Relaxed structures: CuInI4

Biaxial strain was applied to CuInI4 in the (0001) plane. Positive strain is tensile. Indices refer to the conventional cell of the ordered crystal (P-3m1). The atoms and the rest of the lattice relaxed, so that the only stress is the imposed one.

CuInI4 (P-3m1), unstable to distortion according to a learned potential, relaxed in PBE+D3(BJ) (VASP):
{"group": "P-3m1", "cell": {"a": 4.09, "c": 26.13}, "sites": [["Cu", "1a", 0, 0, 0], ["Cu", "1b", 0, 0, 0.5], ["I", "2c", 0, 0, 0.3235], ["I", "2d", "1/3", "2/3", 0.058], ["I", "2d", "1/3", "2/3", 0.5582], ["I", "2d", "1/3", "2/3", 0.8254], ["In", "2d", "1/3", "2/3", 0.2491]]}

CuInI4 (P-3m1), -2.4% biaxial strain in the (0001) plane, relaxed in PBE+D3(BJ) (VASP):
{"group": "P-3m1", "cell": {"a": 3.992, "c": 26.736}, "sites": [["Cu", "1a", 0, 0, 0], ["Cu", "1b", 0, 0, 0.5], ["I", "2c", 0, 0, 0.3237], ["I", "2d", "1/3", "2/3", 0.058], ["I", "2d", "1/3", "2/3", 0.5582], ["I", "2d", "1/3", "2/3", 0.8254], ["In", "2d", "1/3", "2/3", 0.2492]]}

CuInI4 (P-3m1), -1.2% biaxial strain in the (0001) plane, relaxed in PBE+D3(BJ) (VASP):
{"group": "P-3m1", "cell": {"a": 4.041, "c": 26.461}, "sites": [["Cu", "1a", 0, 0, 0], ["Cu", "1b", 0, 0, 0.5], ["I", "2c", 0, 0, 0.3236], ["I", "2d", "1/3", "2/3", 0.058], ["I", "2d", "1/3", "2/3", 0.5581], ["I", "2d", "1/3", "2/3", 0.8253], ["In", "2d", "1/3", "2/3", 0.2492]]}

CuInI4 (P-3m1), +1.2% biaxial strain in the (0001) plane, relaxed in PBE+D3(BJ) (VASP):
{"group": "P-3m1", "cell": {"a": 4.139, "c": 25.847}, "sites": [["Cu", "1a", 0, 0, 0], ["Cu", "1b", 0, 0, 0.5], ["I", "2c", 0, 0, 0.3237], ["I", "2d", "1/3", "2/3", 0.058], ["I", "2d", "1/3", "2/3", 0.5581], ["I", "2d", "1/3", "2/3", 0.8251], ["In", "2d", "1/3", "2/3", 0.2494]]}

CuInI4 (P-3m1), +2.4% biaxial strain in the (0001) plane, relaxed in PBE+D3(BJ) (VASP):
{"group": "P-3m1", "cell": {"a": 4.188, "c": 25.477}, "sites": [["Cu", "1a", 0, 0, 0], ["Cu", "1b", 0, 0, 0.5], ["I", "2c", 0, 0, 0.324], ["I", "2d", "1/3", "2/3", 0.0581], ["I", "2d", "1/3", "2/3", 0.5582], ["I", "2d", "1/3", "2/3", 0.825], ["In", "2d", "1/3", "2/3", 0.2497]]}

CuInI4 (P-3m1), +2.4% biaxial strain in the (0001) plane, other dimensions held, relaxed in PBE+D3(BJ) (VASP):
{"group": "P-3m1", "cell": {"a": 4.188, "c": 26.128}, "sites": [["Cu", "1a", 0, 0, 0], ["Cu", "1b", 0, 0, 0.5], ["I", "2c", 0, 0, 0.3224], ["I", "2d", "1/3", "2/3", 0.0572], ["I", "2d", "1/3", "2/3", 0.5573], ["I", "2d", "1/3", "2/3", 0.8243], ["In", "2d", "1/3", "2/3", 0.2492]]}
